Computed properties of Re2WTiTe8 (Pm)

This crystal was derived from W3MoTe8 (Pm; itself made from WTe2 by substitution) by replacing 66.7% of the W by Re in an ordered pattern, then replacing Mo by Ti.

Method
We optimised the atoms and lattice with plane-wave PBE+D3(BJ) in GPAW, keeping the symmetry.

Computing times, on virtual CPUs of a shared server
Method | k-points | Work | Runs | Total CPU time
PBE+D3(BJ) (GPAW) | 6×10×3 | 3 cells of 12 atoms, relaxed | 35 | 8.6 h
This crystal was computed as one of a series. A total includes any relaxation, mostly from another method's geometry, and further runs for band edges, spin states, other properties or references, whose cells and meshes can differ.

A machine-learned potential finds that this structure, once disturbed, distorts and gains at least 25 meV per atom. The density of states is a broadened average over interpolated bands, and can be 20% or more from the value at the Fermi level itself.

Structure
Monoclinic, Pm (No. 6), with a = 6.318 Å, b = 3.437 Å, c = 13.279 Å, β = 94.5°
Ti 1a (0.082, 0, 0.0131)
Te 1b (0.809, 1/2, 0.8996), 1a (0.145, 0, 0.3993), 1b (0.644, 1/2, 0.3520), 1a (0.322, 0, 0.8543), 1a (0.835, 0, 0.6622), 1b (0.213, 1/2, 0.1637), 1a (0.708, 0, 0.1148), 1b (0.323, 1/2, 0.6150)
Re 1b (0.923, 1/2, 0.5139), 1b (0.445, 1/2, 0.0025)
W 1a (0.553, 0, 0.5001)

Properties
Formation energy (eV/atom): PBE+D3(BJ) gives −0.184
Volume per atom (Å³): PBE+D3(BJ) gives 23.96
Density of states within 0.4 eV of E_F (states/eV per atom): PBE+D3(BJ) gives 0.45

It has no band gap in PBE+D3(BJ), and the states at the Fermi level are mainly Re d and Te p. Local-orbital optB88-vdW in the program CP2K disagrees on the volume per atom, giving 26.98 Å³.